Crystal record: Pt2Co3Ru3Al8 (I4/mmm)

Pt2Co3Ru3Al8 was built from IrCo3Al4 (P4/mmm) by replacing Ir by Pt, then replacing 50% of the Co by Ru in an ordered pattern.

Method
VASP relaxed the cell in r2SCAN, with PBE PAW potentials (Al, Co, Ru_pv, Pt), a 450 eV cutoff, Gaussian smearing of 0.1 eV. That geometry also served for MVS (VASP). A copy was also relaxed with PBEsol (VASP) and the machine-learned potential PET-OMat-S.

Computing times, on virtual CPUs of a shared Intel Xeon server
Method | k-points | One run
r2SCAN (VASP) | 7×7×7 | not given
PBEsol (VASP) | 7×7×7 | not given
MVS (VASP) | 7×7×7 | not given
PET-OMat-S | n/a | under 1 s on 1 CPU
PBEsol+DMFT (w2dynamics) | 8×8×8 | 18 min on 16 CPUs
One run is the wall time to compute the 16-atom cell from scratch, at fixed geometry with those k-points, plus any analysis of its bands, orbitals and charges, which differs between methods. DMFT's k-points and times are for primitive cells, which can have fewer atoms, and one run covers its bands and all the iterations of its loop.

The properties listed below are for a state with no moment on Co. MVS is the meta-GGA “made very simple”, a forerunner of SCAN. The density of states is a broadened average over interpolated bands, and can be 20% or more from the value at the Fermi level itself.

Properties
Property | Method and value
Formation energy (eV/atom) | r2SCAN gives −0.784, PBEsol gives −0.749, PET-OMat-S gives −0.741
Volume per atom (Å³) | r2SCAN gives 12.77, PBEsol gives 12.72, PET-OMat-S gives 13.10
Bulk modulus (GPa) | PET-OMat-S gives 188
Density of states within 0.4 eV of E_F (states/eV per atom) | r2SCAN gives 0.23, PBEsol gives 0.30, MVS gives 0.30

It has no band gap in r2SCAN. Dynamical mean-field theory (PBEsol+DMFT in w2dynamics; U = 7.3 eV and J = 0.88 eV on Co d; U = 4.7 eV and J = 0.62 eV on Ru d) describes the paramagnet at 600 K. Such results depend on U and J. The paramagnet is a Fermi liquid. It has a mass enhancement of 1.2 and no large unscreened d moment.

Stability
At 0 K, PET-OMat-S finds no imaginary vibration in a supercell of 64 atoms. Its r2SCAN energy of mixing from PtCo3Al4 and PtRu3Al4 in the P4/mmm structure is −23 meV/atom.

Structure
data_Pt2Co3Ru3Al8
_symmetry_space_group_name_H-M 'I4/mmm'
_symmetry_Int_Tables_number 139
_cell_length_a 4.178
_cell_length_b 4.178
_cell_length_c 23.416
_cell_angle_alpha 90
_cell_angle_beta 90
_cell_angle_gamma 90
loop_
_atom_site_label
_atom_site_fract_x
_atom_site_fract_y
_atom_site_fract_z
Al1 0 0.5 0.0607
Al2 0 0.5 0.1811
Ru1 0 0 0
Co1 0 0 0.5
Co2 0 0 0.124
Ru2 0 0 0.3766
Pt1 0 0 0.2487